Relaxed structures: CoPtNi3

Films of CoPtNi3 with (11-20) faces were cut to different thicknesses. Each has the bulk's composition, and bare surfaces. The in-plane lattice was held at the bulk's, and all atoms relaxed.

The (11-20) surface of CoPtNi3 (R3m), 3.9 Å film, spin-polarized, relaxed in PBEsol:
15
Lattice="10.2813 -0.0022 0 -0.6418 4.4058 0 0 0 15.5684" pbc="T T F"
Pt 3.919 1.32 6.422
Ni 5.826 3.097 6.635
Ni 1.39 3.954 6.638
Co 8.171 0.451 6.696
Ni 9.935 2.187 6.667
Ni 10.247 0.001 7.784
Ni 6.102 0.892 7.784
Ni 1.743 1.743 7.784
Co 7.866 2.647 7.784
Pt 3.601 3.521 7.784
Co 8.171 0.451 8.873
Ni 9.935 2.187 8.901
Ni 5.826 3.097 8.934
Ni 1.39 3.954 8.93
Pt 3.919 1.32 9.146

The (11-20) surface of CoPtNi3 (R3m), 5.1 Å film, spin-polarized, relaxed in PBEsol:
20
Lattice="10.2813 -0.0022 0 -0.6418 4.4058 0 0 0 16.8526" pbc="T T F"
Pt 3.92 1.325 6.376
Ni 9.91 2.179 6.745
Ni 5.836 3.125 6.698
Ni 1.373 3.936 6.694
Co 8.197 0.441 6.782
Ni 6.111 0.918 7.706
Ni 1.738 1.723 7.735
Pt 3.596 3.525 7.707
Co 7.849 2.649 7.772
Ni 9.628 4.399 7.753
Co 8.169 0.446 9.081
Pt 3.917 1.322 9.146
Ni 9.949 2.196 9.1
Ni 5.79 3.121 9.147
Ni 1.417 3.926 9.117
Co 7.876 2.644 10.07
Ni 9.589 4.382 10.107
Ni 6.157 0.922 10.155
Ni 1.694 1.733 10.158
Pt 3.599 3.528 10.476

The (11-20) surface of CoPtNi3 (R3m), 6.4 Å film, spin-polarized, relaxed in PBEsol:
25
Lattice="10.2813 -0.0022 0 -0.6418 4.4058 0 0 0 18.1369" pbc="T T F"
Pt 3.92 1.322 6.374
Ni 5.86 3.094 6.692
Ni 1.355 3.959 6.688
Co 8.208 0.436 6.779
Ni 9.904 2.197 6.753
Pt 3.596 3.523 7.648
Ni 6.127 0.89 7.741
Ni 10.252 0.001 7.81
Ni 1.722 1.747 7.757
Co 7.866 2.643 7.831
Co 8.147 0.45 9.068
Pt 3.918 1.319 9.068
Ni 9.956 2.183 9.068
Ni 5.808 3.117 9.068
Ni 1.391 3.936 9.068
Ni 10.252 0.001 10.327
Co 7.866 2.643 10.306
Ni 6.127 0.89 10.396
Ni 1.722 1.747 10.38
Pt 3.596 3.523 10.489
Co 8.208 0.436 11.358
Ni 9.904 2.197 11.384
Ni 5.86 3.094 11.444
Ni 1.355 3.959 11.449
Pt 3.92 1.322 11.763

The (11-20) surface of CoPtNi3 (R3m), 7.7 Å film, spin-polarized, relaxed in PBEsol:
30
Lattice="10.2813 -0.0022 0 -0.6418 4.4058 0 0 0 19.4211" pbc="T T F"
Pt 3.923 1.329 6.333
Ni 5.863 3.095 6.7
Ni 1.346 3.962 6.703
Co 8.212 0.429 6.823
Ni 9.904 2.194 6.783
Pt 3.597 3.525 7.634
Ni 6.135 0.899 7.773
Ni 1.714 1.747 7.786
Co 7.865 2.643 7.853
Ni 9.611 4.4 7.862
Pt 3.918 1.321 9.021
Co 8.169 0.45 9.118
Ni 9.935 2.182 9.113
Ni 5.817 3.121 9.094
Ni 1.388 3.93 9.092
Ni 6.138 0.918 10.327
Ni 1.709 1.727 10.329
Co 7.848 2.653 10.304
Ni 9.615 4.385 10.308
Pt 3.597 3.524 10.4
Co 8.185 0.44 11.568
Ni 9.932 2.197 11.559
Ni 5.814 3.102 11.648
Ni 1.393 3.95 11.635
Pt 3.917 1.322 11.787
Co 7.891 2.631 12.598
Ni 9.583 4.397 12.638
Ni 6.184 0.892 12.721
Ni 1.667 1.759 12.718
Pt 3.602 3.532 13.088
